Relaxed structures: TiAl

In TiAl, every Al atom was replaced by Si or Ga. Each began in the structure of TiAl, and the atoms and the lattice relaxed within its symmetry.

TiAl (P4/nmm), relaxed in WC (GPAW):
{"group": "P4/nmm", "origin": 2, "cell": {"a": 2.809, "c": 8.185}, "sites": [["Al", "2c", 0.25, 0.25, 0.1257], ["Ti", "2c", 0.25, 0.25, 0.6267]]}

TiAl (P4/nmm), relaxed in SCAN (VASP):
{"group": "P4/nmm", "origin": 2, "cell": {"a": 2.81, "c": 8.226}, "sites": [["Al", "2c", 0.25, 0.25, 0.127], ["Ti", "2c", 0.25, 0.25, 0.6294]]}

TiAl (P4/nmm), relaxed in LDA (CP2K):
{"group": "P4/nmm", "origin": 2, "cell": {"a": 2.772, "c": 8.096}, "sites": [["Al", "2c", 0.25, 0.25, 0.1251], ["Ti", "2c", 0.25, 0.25, 0.6276]]}

TiSi (P4/nmm), unstable to distortion according to a learned potential, relaxed in r2SCAN (VASP):
{"group": "P4/nmm", "origin": 2, "cell": {"a": 2.72, "c": 8.13}, "sites": [["Si", "2c", 0.25, 0.25, 0.1284], ["Ti", "2c", 0.25, 0.25, 0.6401]]}

TiSi (P4/nmm), unstable to distortion according to a learned potential, relaxed in PBEsol (VASP):
{"group": "P4/nmm", "origin": 2, "cell": {"a": 2.693, "c": 8.141}, "sites": [["Si", "2c", 0.25, 0.25, 0.1297], ["Ti", "2c", 0.25, 0.25, 0.6385]]}

TiSi (P4/nmm), unstable to distortion according to a learned potential, relaxed in WC (GPAW):
{"group": "P4/nmm", "origin": 2, "cell": {"a": 2.696, "c": 8.191}, "sites": [["Si", "2c", 0.25, 0.25, 0.1308], ["Ti", "2c", 0.25, 0.25, 0.6381]]}

TiSi (P4/nmm), unstable to distortion according to a learned potential, relaxed in SCAN (VASP):
{"group": "P4/nmm", "origin": 2, "cell": {"a": 2.727, "c": 8.042}, "sites": [["Si", "2c", 0.25, 0.25, 0.128], ["Ti", "2c", 0.25, 0.25, 0.6394]]}

TiSi (P4/nmm), unstable to distortion according to a learned potential, relaxed in LDA (CP2K):
{"group": "P4/nmm", "origin": 2, "cell": {"a": 2.624, "c": 8.406}, "sites": [["Si", "2c", 0.25, 0.25, 0.1328], ["Ti", "2c", 0.25, 0.25, 0.643]]}

TiGa (P4/nmm), unstable to distortion according to a learned potential, relaxed in r2SCAN (VASP):
{"group": "P4/nmm", "origin": 2, "cell": {"a": 2.837, "c": 8.095}, "sites": [["Ga", "2c", 0.25, 0.25, 0.1262], ["Ti", "2c", 0.25, 0.25, 0.629]]}

TiGa (P4/nmm), unstable to distortion according to a learned potential, relaxed in PBEsol (VASP):
{"group": "P4/nmm", "origin": 2, "cell": {"a": 2.808, "c": 8.085}, "sites": [["Ga", "2c", 0.25, 0.25, 0.1276], ["Ti", "2c", 0.25, 0.25, 0.6262]]}

TiGa (P4/nmm), unstable to distortion according to a learned potential, relaxed in WC (GPAW):
{"group": "P4/nmm", "origin": 2, "cell": {"a": 2.818, "c": 8.108}, "sites": [["Ga", "2c", 0.25, 0.25, 0.1289], ["Ti", "2c", 0.25, 0.25, 0.6259]]}

TiGa (P4/nmm), unstable to distortion according to a learned potential, relaxed in SCAN (VASP):
{"group": "P4/nmm", "origin": 2, "cell": {"a": 2.822, "c": 8.064}, "sites": [["Ga", "2c", 0.25, 0.25, 0.1263], ["Ti", "2c", 0.25, 0.25, 0.6271]]}

TiGa (P4/nmm), unstable to distortion according to a learned potential, relaxed in LDA (CP2K):
{"group": "P4/nmm", "origin": 2, "cell": {"a": 2.781, "c": 8.031}, "sites": [["Ga", "2c", 0.25, 0.25, 0.1284], ["Ti", "2c", 0.25, 0.25, 0.6268]]}

TiGa (P4/nmm), held on the lattice of TiAl, relaxed in r2SCAN (VASP):
{"group": "P4/nmm", "origin": 2, "cell": {"a": 2.831, "c": 8.145}, "sites": [["Ga", "2c", 0.25, 0.25, 0.1267], ["Ti", "2c", 0.25, 0.25, 0.6284]]}

TiGa (P4/nmm), held on the lattice of TiAl, relaxed in PBEsol (VASP):
{"group": "P4/nmm", "origin": 2, "cell": {"a": 2.805, "c": 8.181}, "sites": [["Ga", "2c", 0.25, 0.25, 0.1286], ["Ti", "2c", 0.25, 0.25, 0.6255]]}

TiGa (P4/nmm), held on the lattice of TiAl, relaxed in WC (GPAW):
{"group": "P4/nmm", "origin": 2, "cell": {"a": 2.809, "c": 8.185}, "sites": [["Ga", "2c", 0.25, 0.25, 0.1296], ["Ti", "2c", 0.25, 0.25, 0.6254]]}

TiGa (P4/nmm), held on the lattice of TiAl, relaxed in SCAN (VASP):
{"group": "P4/nmm", "origin": 2, "cell": {"a": 2.81, "c": 8.227}, "sites": [["Ga", "2c", 0.25, 0.25, 0.1267], ["Ti", "2c", 0.25, 0.25, 0.6279]]}

TiGa (P4/nmm), held on the lattice of TiAl, relaxed in LDA (CP2K):
{"group": "P4/nmm", "origin": 2, "cell": {"a": 2.772, "c": 8.096}, "sites": [["Ga", "2c", 0.25, 0.25, 0.1291], ["Ti", "2c", 0.25, 0.25, 0.6263]]}
